Relaxed structures: TaMoCo2

Films of TaMoCo2 with (110) faces were cut to different thicknesses. Each has the bulk's composition, and bare surfaces. Indices refer to the conventional cell of the ordered crystal (Pmmm). On the tetragonal axes of the simpler crystal in which Mo and Ta aren't told apart, (110) is of the type {101}. The in-plane lattice was held at the bulk's, and all atoms relaxed.

TaMoCo2 (Pmmm), relaxed in PBEsol (VASP):
{"group": "Pmmm", "cell": {"a": 2.692, "b": 3.623, "c": 5.356}, "sites": [["Co", "2q", 0, 0, 0.2589], ["Mo", "1h", 0.5, 0.5, 0.5], ["Ta", "1f", 0.5, 0.5, 0]]}

The (110) surface of TaMoCo2 (Pmmm), 4.3 Å film, relaxed in PBEsol (VASP):
8
Lattice="5.356 0 0 0 4.5132 0 0 0 15.159" pbc="T T F"
Co 1.344 3.237 6.336
Co 4.012 3.237 6.336
Ta 0 0.98 6.687
Mo 2.678 0.98 6.743
Mo 2.678 3.238 8.416
Ta 0 3.237 8.472
Co 1.344 0.981 8.823
Co 4.012 0.981 8.823

The (110) surface of TaMoCo2 (Pmmm), 6.5 Å film, relaxed in PBEsol (VASP):
12
Lattice="5.356 0 0 0 4.5132 0 0 0 17.318" pbc="T T F"
Ta 0 0.813 6.465
Mo 2.678 0.697 6.618
Co 1.366 2.972 6.59
Co 3.99 2.972 6.59
Co 1.355 1.307 8.659
Co 4.001 1.307 8.659
Ta 0 3.564 8.659
Mo 2.678 3.564 8.659
Mo 2.678 1.918 10.7
Co 1.366 4.156 10.728
Co 3.99 4.156 10.728
Ta 0 1.802 10.853

The (110) surface of TaMoCo2 (Pmmm), 8.6 Å film, relaxed in PBEsol (VASP):
16
Lattice="5.356 0 0 0 4.5132 0 0 0 19.477" pbc="T T F"
Ta 0 0.851 6.447
Mo 2.678 0.714 6.631
Co 1.386 2.98 6.58
Co 3.97 2.98 6.58
Ta 0 3.544 8.584
Co 1.362 1.274 8.661
Co 3.994 1.274 8.661
Mo 2.678 3.55 8.698
Mo 2.678 1.975 10.779
Co 1.362 4.251 10.816
Co 3.994 4.251 10.816
Ta 0 1.981 10.893
Mo 2.678 0.298 12.846
Co 1.386 2.545 12.897
Co 3.97 2.545 12.897
Ta 0 0.16 13.03
